Sr2CuF8 (C2/m)

This crystal was modelled from Ca2CuF8 (C2/m) by replacing Ca by Sr.

How was it computed?
The geometry is from r2SCAN (VASP, 520 eV cutoff) under symmetry constraints. Values from PBEsol (GPAW) and the machine-learned potential SevenNet-0 follow a separate relaxation.

Computing times, on virtual CPUs of a shared Intel Xeon server
Method | k-points | One run
r2SCAN (VASP) | 5×5×6 | not given
r2SCAN (GPAW) | 5×5×6 | 5.8 min on 8 CPUs
PBEsol (GPAW) | 5×5×6 | 3.5 min on 8 CPUs
HSE12 (VASP) | 3×3×3 | not given
HSE06 (VASP) | 3×3×3 | not given
SevenNet-0 | n/a | under 1 s on 1 CPU
PBEsol+DMFT (w2dynamics) | 8×6×6 | not given
One run is the wall time to compute the 11-atom cell from scratch, at fixed geometry with those k-points, plus any analysis of its bands, orbitals and charges, which differs between methods. DMFT's k-points and times are for primitive cells, which can have fewer atoms, and one run covers its bands and all the iterations of its loop.

r2SCAN often misses the gap of magnetic compounds like this one. The spins were started parallel, and another order may lie lower.

Where are the atoms?
data_Sr2CuF8
_symmetry_space_group_name_H-M 'C2/m'
_symmetry_Int_Tables_number 12
_cell_length_a 9.922
_cell_length_b 7.503
_cell_length_c 4.651
_cell_angle_alpha 90
_cell_angle_beta 110.14
_cell_angle_gamma 90
loop_
_atom_site_label
_atom_site_fract_x
_atom_site_fract_y
_atom_site_fract_z
F1 0.1072 0 0.7681
F2 0.4081 0 0.1929
F3 0.1233 0.1717 0.2507
Sr1 0.335 0 0.6404
Cu1 0 0 0

Sr has 8 F at 2.39 to 2.60 Å; Cu has 6 F at 1.76 to 1.88 Å.

What does the calculation predict?
Method | Formation energy (eV/atom) | Spin moment per atom (μB) | Volume per atom (Å³) | Bulk modulus (GPa)
r2SCAN | −2.891 | 0.09 | 14.78 | n/a
PBEsol | −2.600 | 0.09 | 14.75 | n/a
SevenNet-0 | −2.612 | n/a | 15.50 | 51

It has no band gap in r2SCAN. Dynamical mean-field theory (PBEsol+DMFT in w2dynamics; U = 9.4 eV and J = 0.98 eV on Cu d; a static U of 12 eV on F p) describes the paramagnet at 600 K. Such results depend on U and J, and some true Mott insulators stay metals. The paramagnet is a Fermi liquid. It has a mass enhancement of 2.7 and unscreened d moments of up to 0.9 μB.

What is known of its stability?
At 0 K, SevenNet-0 finds a vibration that is very soft or unstable.